Sr2IrRhN2 (Pmmm)

The starting structure is a calculated one from the Open Quantum Materials Database.

Structure relaxed by r2SCAN in our DFT code. Relaxed separately: the hybrid HSE06 (our DFT code), PBEsol (our DFT code) and the machine-learned potential PET-OMat-S.

Computing times, on virtual CPUs of a shared AMD EPYC server
Method | k-points | One run
r2SCAN (our DFT code) | 11×11×5 | 66 s on 1 CPU
r2SCAN (VASP) | 11×11×5 | not given
PBEsol (our DFT code) | 11×11×5 | 37 s on 1 CPU
r2SCAN+SOC (our DFT code) | 11×11×5 | 71 s on 2 CPUs
rMS-RPBEl (VASP) | 11×11×5 | not given
HISS (our DFT code) | 9×9×4 | 54 s on 4 CPUs
HSE06 (our DFT code) | 9×9×4 | 53 s on 4 CPUs
PET-OMat-S | n/a | under 1 s on 1 CPU
PBEsol+DMFT (w2dynamics) | 10×10×4 | not given
One run is the wall time to compute the 6-atom cell from scratch, at fixed geometry with those k-points, plus any analysis of its bands, orbitals and charges, which differs between methods. DMFT's k-points and times are for primitive cells, which can have fewer atoms, and one run covers its bands and all the iterations of its loop.

HSE06 tends to make a metal's bands too wide and its moments too large, so a GGA is often nearer to measurement. The density of states is a broadened average over interpolated bands, and can be 20% or more from the value at the Fermi level itself.

Property | r2SCAN | HSE06 | PBEsol | PET-OMat-S
Formation energy (eV/atom) | −0.692 | −0.570 | −0.615 | −0.616
Volume per atom (Å³) | 18.51 | 18.48 | 18.05 | 18.84
Bulk modulus (GPa) | n/a | n/a | 114 | 103
Density of states at E_F (states/eV per atom) | 0.32 | 0.25 | 0.35 | n/a
Shear modulus (GPa) | n/a | n/a | 55 | 50
Debye temperature from elasticity (K) | n/a | n/a | 338 | 325
Highest phonon at Γ (cm⁻¹) | 850 | 856 | 870 | 837

It has no band gap in r2SCAN. It has none in HISS or HSE06 either. rMS-RPBEl in the program VASP disagrees on the formation energy, giving −0.376 eV/atom. Local-orbital vdW-DF in the program SIESTA disagrees on the formation energy, giving −0.871 eV/atom. Dynamical mean-field theory (PBEsol+DMFT in w2dynamics; U = 4.5 eV and J = 0.67 eV on Rh d; a static U of 6 eV on N p) describes the paramagnet at 600 K. Such results depend on U and J, and some true Mott insulators stay metals. The paramagnet is a Fermi liquid. It has a mass enhancement of 1.0 and no large unscreened d moment.

At 0 K, r2SCAN finds no imaginary vibration at the zone centre.

The crystal is orthorhombic (Pmmm). Its primitive cell in fractional coordinates:
a, b, c = 3.737, 3.779, 7.862 Å; α, β, γ = 90°, 90°, 90°
N 0.5 0 0
N 0 0.5 0.5
Sr 0 0 0.2482
Sr 0 0 0.7518
Rh 0.5 0.5 0
Ir 0.5 0.5 0.5